Relaxed structures: BaSe3

A uniaxial stress strained BaSe3 along [100]. Positive strain is tensile. The atoms and the rest of the lattice relaxed, so that the only stress is the imposed one.

BaSe3 (P-421m), +1.2% uniaxial strain along [100], relaxed in r2SCAN:
{"group": "P2_12_12", "cell": {"a": 7.31, "b": 7.445, "c": 4.275}, "sites": [["Ba", "2a", 0, 0, 0.0015], ["Se", "2b", 0, 0.5, 0.8244], ["Se", "4c", 0.1905, 0.3095, 0.5175]]}

BaSe3 (P-421m), +1.2% uniaxial strain along [100], relaxed in PBEsol:
{"group": "P2_12_12", "cell": {"a": 7.175, "b": 7.305, "c": 4.124}, "sites": [["Ba", "2a", 0, 0, 0.002], ["Se", "2b", 0, 0.5, 0.8383], ["Se", "4c", 0.1922, 0.3073, 0.5067]]}

BaSe3 (P-421m), +2.4% uniaxial strain along [100], relaxed in r2SCAN:
{"group": "P2_12_12", "cell": {"a": 7.266, "b": 7.534, "c": 4.267}, "sites": [["Ba", "2a", 0, 0, 0.0029], ["Se", "2b", 0, 0.5, 0.8245], ["Se", "4c", 0.1901, 0.3099, 0.5174]]}

BaSe3 (P-421m), +2.4% uniaxial strain along [100], relaxed in PBEsol:
{"group": "P2_12_12", "cell": {"a": 7.133, "b": 7.391, "c": 4.114}, "sites": [["Ba", "2a", 0, 0, 0.004], ["Se", "2b", 0, 0.5, 0.8388], ["Se", "4c", 0.1915, 0.3076, 0.5064]]}

BaSe3 (P-421m), +3.6% uniaxial strain along [100], relaxed in r2SCAN:
{"group": "P2_12_12", "cell": {"a": 7.224, "b": 7.622, "c": 4.26}, "sites": [["Ba", "2a", 0, 0, 0.0043], ["Se", "2b", 0, 0.5, 0.8247], ["Se", "4c", 0.1896, 0.3103, 0.5175]]}

BaSe3 (P-421m), +3.6% uniaxial strain along [100], relaxed in PBEsol:
{"group": "P2_12_12", "cell": {"a": 7.093, "b": 7.478, "c": 4.105}, "sites": [["Ba", "2a", 0, 0, 0.006], ["Se", "2b", 0, 0.5, 0.8393], ["Se", "4c", 0.1907, 0.3079, 0.5062]]}

BaSe3 (P-421m), +3.6% uniaxial strain along [100], other dimensions held, relaxed in r2SCAN:
{"group": "P2_12_12", "cell": {"a": 7.357, "b": 7.622, "c": 4.282}, "sites": [["Ba", "2a", 0, 0, 0.0029], ["Se", "2b", 0, 0.5, 0.8227], ["Se", "4c", 0.1888, 0.3113, 0.5187]]}

BaSe3 (P-421m), +3.6% uniaxial strain along [100], other dimensions held, relaxed in PBEsol:
{"group": "P2_12_12", "cell": {"a": 7.218, "b": 7.478, "c": 4.134}, "sites": [["Ba", "2a", 0, 0, 0.0042], ["Se", "2b", 0, 0.5, 0.8345], ["Se", "4c", 0.1904, 0.3088, 0.5068]]}
